Relaxed structures: BaPtZn

A uniaxial stress strained BaPtZn along [11-20]. Positive strain is tensile. The atoms and the rest of the lattice relaxed, so that the only stress is the imposed one.

BaPtZn (P63/mmc), relaxed in r2SCAN+D3(BJ):
{"group": "P6_3/mmc", "cell": {"a": 4.415, "c": 9.077}, "sites": [["Ba", "2a", 0, 0, 0], ["Pt", "2c", "1/3", "2/3", 0.25], ["Zn", "2d", "1/3", "2/3", 0.75]]}

BaPtZn (P63/mmc), relaxed in HSE06:
{"group": "P6_3/mmc", "cell": {"a": 4.487, "c": 9.084}, "sites": [["Ba", "2a", 0, 0, 0], ["Pt", "2c", "1/3", "2/3", 0.25], ["Zn", "2d", "1/3", "2/3", 0.75]]}

BaPtZn (P63/mmc), -1% uniaxial strain along [11-20], relaxed in r2SCAN:
{"group": "Cmcm", "cell": {"a": 4.39, "b": 7.727, "c": 9.206}, "sites": [["Ba", "4a", 0, 0, 0], ["Pt", "4c", 0, 0.3363, 0.25], ["Zn", "4c", 0, 0.3326, 0.75]]}

BaPtZn (P63/mmc), -1% uniaxial strain along [11-20], relaxed in PBEsol:
{"group": "Cmcm", "cell": {"a": 4.356, "b": 7.672, "c": 8.992}, "sites": [["Ba", "4a", 0, 0, 0], ["Pt", "4c", 0, 0.3365, 0.25], ["Zn", "4c", 0, 0.3326, 0.75]]}

BaPtZn (P63/mmc), -1% uniaxial strain along [11-20], relaxed in r2SCAN+D3(BJ):
{"group": "Cmcm", "cell": {"a": 4.371, "b": 7.696, "c": 9.095}, "sites": [["Ba", "4a", 0, 0, 0], ["Pt", "4c", 0, 0.3363, 0.25], ["Zn", "4c", 0, 0.3328, 0.75]]}

BaPtZn (P63/mmc), -1% uniaxial strain along [11-20], relaxed in HSE06:
{"group": "Cmcm", "cell": {"a": 4.442, "b": 7.812, "c": 9.107}, "sites": [["Ba", "4a", 0, 0, 0], ["Pt", "4c", 0, 0.3363, 0.25], ["Zn", "4c", 0, 0.3326, 0.75]]}

BaPtZn (P63/mmc), +1% uniaxial strain along [11-20], relaxed in r2SCAN:
{"group": "Cmcm", "cell": {"a": 4.478, "b": 7.632, "c": 9.169}, "sites": [["Ba", "4a", 0, 0, 0], ["Pt", "4c", 0, 0.3305, 0.75], ["Zn", "4c", 0, 0.3339, 0.25]]}

BaPtZn (P63/mmc), +1% uniaxial strain along [11-20], relaxed in PBEsol:
{"group": "Cmcm", "cell": {"a": 4.444, "b": 7.571, "c": 8.957}, "sites": [["Ba", "4a", 0, 0, 0], ["Pt", "4c", 0, 0.3303, 0.75], ["Zn", "4c", 0, 0.3339, 0.25]]}

BaPtZn (P63/mmc), +1% uniaxial strain along [11-20], relaxed in r2SCAN+D3(BJ):
{"group": "Cmcm", "cell": {"a": 4.459, "b": 7.598, "c": 9.06}, "sites": [["Ba", "4a", 0, 0, 0], ["Pt", "4c", 0, 0.3305, 0.75], ["Zn", "4c", 0, 0.3338, 0.25]]}

BaPtZn (P63/mmc), +1% uniaxial strain along [11-20], relaxed in HSE06:
{"group": "Cmcm", "cell": {"a": 4.532, "b": 7.735, "c": 9.062}, "sites": [["Ba", "4a", 0, 0, 0], ["Pt", "4c", 0, 0.3306, 0.75], ["Zn", "4c", 0, 0.3341, 0.25]]}

BaPtZn (P63/mmc), +2% uniaxial strain along [11-20], relaxed in r2SCAN:
{"group": "Cmcm", "cell": {"a": 4.523, "b": 7.588, "c": 9.151}, "sites": [["Ba", "4a", 0, 0, 0], ["Pt", "4c", 0, 0.3278, 0.75], ["Zn", "4c", 0, 0.3344, 0.25]]}

BaPtZn (P63/mmc), +2% uniaxial strain along [11-20], relaxed in PBEsol:
{"group": "Cmcm", "cell": {"a": 4.488, "b": 7.523, "c": 8.94}, "sites": [["Ba", "4a", 0, 0, 0], ["Pt", "4c", 0, 0.3275, 0.75], ["Zn", "4c", 0, 0.3344, 0.25]]}

BaPtZn (P63/mmc), +2% uniaxial strain along [11-20], relaxed in r2SCAN+D3(BJ):
{"group": "Cmcm", "cell": {"a": 4.503, "b": 7.552, "c": 9.043}, "sites": [["Ba", "4a", 0, 0, 0], ["Pt", "4c", 0, 0.3278, 0.75], ["Zn", "4c", 0, 0.3342, 0.25]]}

BaPtZn (P63/mmc), +2% uniaxial strain along [11-20], relaxed in HSE06:
{"group": "Cmcm", "cell": {"a": 4.577, "b": 7.701, "c": 9.04}, "sites": [["Ba", "4a", 0, 0, 0], ["Pt", "4c", 0, 0.3281, 0.75], ["Zn", "4c", 0, 0.3348, 0.25]]}

BaPtZn (P63/mmc), +2% uniaxial strain along [11-20], other dimensions held, relaxed in r2SCAN:
{"group": "Cmcm", "cell": {"a": 4.523, "b": 7.68, "c": 9.187}, "sites": [["Ba", "4a", 0, 0, 0], ["Pt", "4c", 0, 0.3297, 0.75], ["Zn", "4c", 0, 0.3341, 0.25]]}

BaPtZn (P63/mmc), +2% uniaxial strain along [11-20], other dimensions held, relaxed in PBEsol:
{"group": "Cmcm", "cell": {"a": 4.488, "b": 7.622, "c": 8.974}, "sites": [["Ba", "4a", 0, 0, 0], ["Pt", "4c", 0, 0.3297, 0.75], ["Zn", "4c", 0, 0.3341, 0.25]]}

BaPtZn (P63/mmc), +2% uniaxial strain along [11-20], other dimensions held, relaxed in r2SCAN+D3(BJ):
{"group": "Cmcm", "cell": {"a": 4.503, "b": 7.647, "c": 9.077}, "sites": [["Ba", "4a", 0, 0, 0], ["Pt", "4c", 0, 0.3298, 0.75], ["Zn", "4c", 0, 0.334, 0.25]]}

BaPtZn (P63/mmc), +2% uniaxial strain along [11-20], other dimensions held, relaxed in HSE06:
{"group": "Cmcm", "cell": {"a": 4.577, "b": 7.772, "c": 9.084}, "sites": [["Ba", "4a", 0, 0, 0], ["Pt", "4c", 0, 0.3296, 0.75], ["Zn", "4c", 0, 0.3344, 0.25]]}
